Relaxed structures: TlBiSe2

In TlBiSe2, every Se atom was replaced by S or Te. Each began in the structure of TlBiSe2, and the atoms and the lattice relaxed within its symmetry.

TlBiSe2 (R3m), relaxed in HSE06 (our DFT code):
{"group": "R3m", "cell": {"a": 4.227, "c": 23.675}, "sites": [["Bi", "3a", 0, 0, 0.9997], ["Se", "3a", 0, 0, 0.4007], ["Se", "3a", 0, 0, 0.5934], ["Tl", "3a", 0, 0, 0.1731]]}

TlBiSe2 (R3m), relaxed in BEEF-vdW (VASP):
{"group": "R3m", "cell": {"a": 4.307, "c": 24.08}, "sites": [["Bi", "3a", 0, 0, 0.9997], ["Se", "3a", 0, 0, 0.4013], ["Se", "3a", 0, 0, 0.5939], ["Tl", "3a", 0, 0, 0.172]]}

TlBiSe2 (R3m), relaxed in LDA (GPAW):
{"group": "R3m", "cell": {"a": 4.133, "c": 22.693}, "sites": [["Bi", "3a", 0, 0, 0.0001], ["Se", "3a", 0, 0, 0.4093], ["Se", "3a", 0, 0, 0.594], ["Tl", "3a", 0, 0, 0.8297]]}

TlBiSe2 (R3m), relaxed in HISS (our DFT code):
{"group": "R3m", "cell": {"a": 4.207, "c": 23.597}, "sites": [["Bi", "3a", 0, 0, 0.9998], ["Se", "3a", 0, 0, 0.4006], ["Se", "3a", 0, 0, 0.5933], ["Tl", "3a", 0, 0, 0.1732]]}

TlBiS2 (R3m), relaxed in HSE06 (our DFT code):
{"group": "R3m", "cell": {"a": 4.08, "c": 23.074}, "sites": [["Bi", "3a", 0, 0, 0.0003], ["S", "3a", 0, 0, 0.4055], ["S", "3a", 0, 0, 0.6022], ["Tl", "3a", 0, 0, 0.8251]]}

TlBiS2 (R3m), relaxed in BEEF-vdW (VASP):
{"group": "R3m", "cell": {"a": 4.146, "c": 23.349}, "sites": [["Bi", "3a", 0, 0, 0.0003], ["S", "3a", 0, 0, 0.4048], ["S", "3a", 0, 0, 0.6011], ["Tl", "3a", 0, 0, 0.8268]]}

TlBiS2 (R3m), relaxed in LDA (GPAW):
{"group": "R3m", "cell": {"a": 3.992, "c": 22.098}, "sites": [["Bi", "3a", 0, 0, 0.0001], ["S", "3a", 0, 0, 0.4079], ["S", "3a", 0, 0, 0.5965], ["Tl", "3a", 0, 0, 0.8286]]}

TlBiS2 (R3m), relaxed in HISS (our DFT code):
{"group": "R3m", "cell": {"a": 4.06, "c": 22.995}, "sites": [["Bi", "3a", 0, 0, 0.0002], ["S", "3a", 0, 0, 0.4055], ["S", "3a", 0, 0, 0.6023], ["Tl", "3a", 0, 0, 0.8251]]}

TlBiTe2 (R3m), relaxed in HSE06 (our DFT code):
{"group": "R3m", "cell": {"a": 4.483, "c": 24.826}, "sites": [["Bi", "3a", 0, 0, 0.9996], ["Te", "3a", 0, 0, 0.4034], ["Te", "3a", 0, 0, 0.5927], ["Tl", "3a", 0, 0, 0.1711]]}

TlBiTe2 (R3m), relaxed in BEEF-vdW (VASP):
{"group": "R3m", "cell": {"a": 4.569, "c": 25.351}, "sites": [["Bi", "3a", 0, 0, 0.9997], ["Te", "3a", 0, 0, 0.4036], ["Te", "3a", 0, 0, 0.5932], ["Tl", "3a", 0, 0, 0.1705]]}

TlBiTe2 (R3m), relaxed in LDA (GPAW):
{"group": "R3m", "cell": {"a": 4.37, "c": 23.831}, "sites": [["Bi", "3a", 0, 0, 0.9997], ["Te", "3a", 0, 0, 0.4085], ["Te", "3a", 0, 0, 0.5897], ["Tl", "3a", 0, 0, 0.169]]}

TlBiTe2 (R3m), relaxed in HISS (our DFT code):
{"group": "R3m", "cell": {"a": 4.466, "c": 24.738}, "sites": [["Bi", "3a", 0, 0, 0.0003], ["Te", "3a", 0, 0, 0.4075], ["Te", "3a", 0, 0, 0.5967], ["Tl", "3a", 0, 0, 0.8285]]}

TlBiS2 (R3m), held on the lattice of TlBiSe2, relaxed in HSE06 (our DFT code):
{"group": "R3m", "cell": {"a": 4.227, "c": 23.678}, "sites": [["Bi", "3a", 0, 0, 0.999], ["S", "3a", 0, 0, 0.3906], ["S", "3a", 0, 0, 0.5948], ["Tl", "3a", 0, 0, 0.1825]]}

TlBiS2 (R3m), held on the lattice of TlBiSe2, relaxed in PBEsol (VASP):
{"group": "R3m", "cell": {"a": 4.182, "c": 23.08}, "sites": [["Bi", "3a", 0, 0, 0.0005], ["S", "3a", 0, 0, 0.4064], ["S", "3a", 0, 0, 0.6049], ["Tl", "3a", 0, 0, 0.8213]]}

TlBiS2 (R3m), held on the lattice of TlBiSe2, relaxed in r2SCAN (our DFT code):
{"group": "R3m", "cell": {"a": 4.229, "c": 23.629}, "sites": [["Bi", "3a", 0, 0, 0.9992], ["S", "3a", 0, 0, 0.3924], ["S", "3a", 0, 0, 0.5944], ["Tl", "3a", 0, 0, 0.1809]]}

TlBiS2 (R3m), held on the lattice of TlBiSe2, relaxed in BEEF-vdW (VASP):
{"group": "R3m", "cell": {"a": 4.307, "c": 24.076}, "sites": [["Bi", "3a", 0, 0, 0.001], ["S", "3a", 0, 0, 0.4048], ["S", "3a", 0, 0, 0.609], ["Tl", "3a", 0, 0, 0.8183]]}

TlBiS2 (R3m), held on the lattice of TlBiSe2, relaxed in LDA (GPAW):
{"group": "R3m", "cell": {"a": 4.133, "c": 22.693}, "sites": [["Bi", "3a", 0, 0, 0.9997], ["S", "3a", 0, 0, 0.3969], ["S", "3a", 0, 0, 0.5926], ["Tl", "3a", 0, 0, 0.1776]]}

TlBiS2 (R3m), held on the lattice of TlBiSe2, relaxed in HISS (our DFT code):
{"group": "R3m", "cell": {"a": 4.208, "c": 23.594}, "sites": [["Bi", "3a", 0, 0, 0.9992], ["S", "3a", 0, 0, 0.3907], ["S", "3a", 0, 0, 0.5948], ["Tl", "3a", 0, 0, 0.1822]]}
